Relaxed structures: LiInO2

One point defect at a time was put into strained LiInO2: In-on-Li antisite; In vacancy; Li-on-In antisite. The perfect cell has 32 atoms. Its lattice was held, and the atoms relaxed.

A neutral In-on-Li antisite in LiInO2 (P4/nmm), under +1.5% of biaxial strain in the (001) plane (on the ordered crystal's own axes), 32-atom cell, relaxed in PBE+D3(BJ) (VASP):
{"group": "I-4m2", "cell": {"a": 6.747, "c": 16.569}, "sites": [["In", "2c", 0, 0.5, 0.25], ["In", "8i", 0, 0.2458, 0.4267], ["In", "8i", 0, 0.2516, 0.9258], ["Li", "2d", 0, 0.5, 0.75], ["Li", "4e", 0, 0, 0.2387], ["Li", "8h", 0.2316, 0.2684, 0.75], ["O", "8i", 0, 0.2283, 0.3029], ["O", "8i", 0, 0.2444, 0.5574], ["O", "8i", 0, 0.2541, 0.8058], ["O", "8i", 0, 0.2574, 0.0571]]}

A neutral In vacancy in LiInO2 (P4/nmm), under +1.5% of biaxial strain in the (001) plane (on the ordered crystal's own axes), 32-atom cell, spin-polarized, relaxed in PBE+D3(BJ) (VASP):
{"group": "I4mm", "cell": {"a": 6.747, "c": 16.569}, "sites": [["In", "2a", 0, 0, 0.9286], ["In", "4b", 0, 0.5, 0.425], ["In", "8c", 0.2473, 0.2473, 0.5727], ["Li", "8d", 0, 0.2486, 0.7515], ["Li", "8d", 0, 0.2606, 0.2478], ["O", "2a", 0, 0, 0.0648], ["O", "2a", 0, 0, 0.2876], ["O", "2a", 0, 0, 0.5688], ["O", "2a", 0, 0, 0.8043], ["O", "4b", 0, 0.5, 0.0554], ["O", "4b", 0, 0.5, 0.3043], ["O", "8c", 0.2313, 0.2313, 0.9465], ["O", "8c", 0.2481, 0.2481, 0.6946]]}
